Relaxed structures: Co3O4

In Co3O4, every O atom was replaced by N or S. Each began in the structure of Co3O4, and the atoms and the lattice relaxed within its symmetry.

Co3O4 (Fd-3m), spin-polarized, relaxed in LDA (SIESTA):
{"group": "Fd-3m", "origin": 2, "cell": {"a": 7.904}, "sites": [["Co", "8a", 0.125, 0.125, 0.125], ["Co", "16d", 0, 0, 0.5], ["O", "32e", 0.0116, 0.0116, 0.7384]]}

Co3N4 (Fd-3m), unstable to distortion according to a learned potential, relaxed in PBEsol (VASP):
{"group": "Fd-3m", "origin": 2, "cell": {"a": 7.807}, "sites": [["Co", "8a", 0.125, 0.125, 0.125], ["Co", "16d", 0, 0, 0.5], ["N", "32e", 0.0063, 0.0063, 0.7437]]}

Co3N4 (Fd-3m), unstable to distortion according to a learned potential, relaxed in LDA (SIESTA):
{"group": "Fd-3m", "origin": 2, "cell": {"a": 7.775}, "sites": [["Co", "8a", 0.125, 0.125, 0.125], ["Co", "16d", 0, 0, 0.5], ["N", "32e", 0.0062, 0.0062, 0.7438]]}

Co3S4 (Fd-3m), relaxed in PBEsol (VASP):
{"group": "Fd-3m", "origin": 2, "cell": {"a": 9.149}, "sites": [["Co", "8a", 0.125, 0.125, 0.125], ["Co", "16d", 0, 0, 0.5], ["S", "32e", 0.007, 0.007, 0.743]]}

Co3S4 (Fd-3m), relaxed in LDA (SIESTA):
{"group": "Fd-3m", "origin": 2, "cell": {"a": 9.109}, "sites": [["Co", "8a", 0.125, 0.125, 0.125], ["Co", "16d", 0, 0, 0.5], ["S", "32e", 0.0067, 0.0067, 0.7433]]}

Co3N4 (Fd-3m), held on the lattice of Co3O4, relaxed in PBEsol (VASP) (doubtful):
{"group": "Fd-3m", "origin": 2, "cell": {"a": 7.981}, "sites": [["Co", "8b", 0.125, 0.125, 0.625], ["Co", "16c", 0, 0, 0], ["N", "32e", 0.0066, 0.0066, 0.2434]]}

Co3N4 (Fd-3m), held on the lattice of Co3O4, relaxed in LDA (SIESTA) (doubtful):
{"group": "Fd-3m", "origin": 2, "cell": {"a": 7.905}, "sites": [["Co", "8a", 0.125, 0.125, 0.125], ["Co", "16d", 0, 0, 0.5], ["N", "32e", 0.0064, 0.0064, 0.7436]]}
